Computed properties of GaB3As2BiSb (Cm)

This crystal was built from GaAl3As2Sb2 (Cm; itself made from AlAs by substitution) by replacing 50% of the Sb by Bi in an ordered pattern, then replacing Al by B.

How was it computed?
We optimised the atoms and lattice with plane-wave r2SCAN, keeping the symmetry. For comparison we relaxed it with PBEsol and the machine-learned potential PET-OMat-S.

Computing times, on virtual CPUs of a shared AMD EPYC server
Method | k-points | One run
r2SCAN | 10×10×6 | 3.9 min on 1 CPU
PBEsol | 10×10×6 | 2.1 min on 1 CPU
HSE06 | 10×10×6 | 84 s on 12 CPUs
PET-OMat-S | n/a | under 1 s on 1 CPU
One run is the wall time to compute the 8-atom cell from scratch, at fixed geometry with those k-points, plus any analysis of its bands, orbitals and charges, which differs between methods.

The density of states is a broadened average over interpolated bands, and can be 20% or more from the value at the Fermi level itself.

What does the calculation predict?
Property | Method and value
Formation energy (eV/atom) | r2SCAN gives 0.399, PBEsol gives 0.450, PET-OMat-S gives 0.466
Volume per atom (Å³) | r2SCAN gives 18.94, PBEsol gives 18.61, PET-OMat-S gives 19.37
Bulk modulus (GPa) | PET-OMat-S gives 77
Density of states at E_F (states/eV per atom) | r2SCAN gives 0.06, PBEsol gives 0.11
Highest phonon at Γ (cm⁻¹) | r2SCAN gives 626, PBEsol gives 625, PET-OMat-S gives 609

It has no band gap in r2SCAN. It has none in HSE06 either.

What is known of its stability?
At 0 K, r2SCAN finds no imaginary vibration at the zone centre. In r2SCAN it is unstable against its elements.

Where are the atoms?
{"space_group": "Cm (No. 8)", "abc_angstrom": [12.503, 3.742, 6.569], "angles": [90, 99.59, 90], "sites": [["B", "2a", 0.9932, 0, 0.0076], ["B", "2a", 0.4903, 0, 0.4868], ["B", "2a", 0.7599, 0, 0.2626], ["Ga", "2a", 0.2619, 0, 0.747], ["As", "2a", 0.9292, 0, 0.313], ["As", "2a", 0.454, 0, 0.8174], ["Bi", "2a", 0.1863, 0, 0.0838], ["Sb", "2a", 0.6752, 0, 0.5318]]}